Relaxed structures: LaNbO4

Biaxial strain was applied to LaNbO4 in the (001) plane. Positive strain is tensile. The atoms and the rest of the lattice relaxed, so that the only stress is the imposed one.

LaNbO4 (I41/a), -1% biaxial strain in the (001) plane, relaxed in PBE (VASP):
{"group": "I4_1/a", "origin": 2, "cell": {"a": 5.375, "c": 11.834}, "sites": [["La", "4b", 0, 0.25, 0.625], ["Nb", "4a", 0, 0.25, 0.125], ["O", "16f", 0.1599, 0.4965, 0.2099]]}

LaNbO4 (I41/a), +2% biaxial strain in the (001) plane, relaxed in PBE (VASP):
{"group": "I4_1/a", "origin": 2, "cell": {"a": 5.538, "c": 11.524}, "sites": [["La", "4b", 0, 0.25, 0.625], ["Nb", "4a", 0, 0.25, 0.125], ["O", "16f", 0.1539, 0.4943, 0.2109]]}

LaNbO4 (I41/a), +2% biaxial strain in the (001) plane, other dimensions held, relaxed in PBE (VASP):
{"group": "I4_1/a", "origin": 2, "cell": {"a": 5.538, "c": 11.725}, "sites": [["La", "4b", 0, 0.25, 0.625], ["Nb", "4a", 0, 0.25, 0.125], ["O", "16f", 0.1517, 0.4959, 0.2095]]}
